Crystal record: Cd6PbTe7 (R3m)

Cd6PbTe7 was derived from Cd6HgTe7 (R3m; itself made from CdTe by substitution) by replacing Hg by Pb.

Method
Structure relaxed by r2SCAN in our DFT code. Also run on that structure: the hybrid HSE06 (our DFT code). Relaxed separately: PBEsol (our DFT code).

Computing times, on virtual CPUs of a shared AMD EPYC server
Method | k-points | One run
r2SCAN (our DFT code) | 6×6×6 | 3.2 min on 2 CPUs
PBEsol (our DFT code) | 6×6×6 | 1.7 min on 2 CPUs
SCAN (VASP) | 6×6×6 | not given
HSE06 (our DFT code) | 3×3×3 | 66 s on 4 CPUs
One run is the wall time to compute the 14-atom cell from scratch, at fixed geometry with those k-points, plus any analysis of its bands, orbitals and charges, which differs between methods.

A machine-learned potential finds that this structure, once disturbed, distorts and gains at least 22 meV per atom. Spin-orbit coupling is left out of the properties listed below, though the crystal holds Pb and Te.

Structure
The crystal is trigonal (R3m). Its primitive cell in extended XYZ format, in Å:
14
Lattice="-2.3252 4.0274 0 2.3252 4.0274 0 2.3252 -1.3425 -27.5254" pbc="T T T"
Cd 0 2.685 -4.337
Cd 0 5.37 -8.104
Cd 2.325 4.027 -11.881
Cd 0 2.685 -15.656
Cd 2.325 1.342 -19.433
Cd 2.325 4.027 -23.196
Te 2.325 4.027 -3.371
Te 0 2.685 -7.19
Te 0 5.37 -10.963
Te 2.325 4.027 -14.739
Te 0 2.685 -18.515
Te 2.325 1.342 -22.292
Te 2.325 4.027 -26.059
Pb 2.325 4.027 -0.061

Cd has 4 Te at 2.83 to 2.86 Å.

Stability
At 0 K, PBEsol finds a vibration that is very soft or unstable.

Properties
Property | r2SCAN | HSE06 | PBEsol
Band gap (eV) | 1.18 | 1.55 | 0.77
Formation energy (eV/atom) | −0.516 | n/a | −0.332
Volume per atom (Å³) | 36.82 | n/a | 35.68
Harmonic-mean electron mass (m_e) | 0.160 | n/a | 0.125
Harmonic-mean hole mass (m_e) | 0.37 | n/a | 0.30
Highest TO phonon at Γ (cm⁻¹) | n/a | n/a | 157

In r2SCAN the gap is direct; the valence edge is mainly Te p; the conduction edge is mainly Cd s and Te s.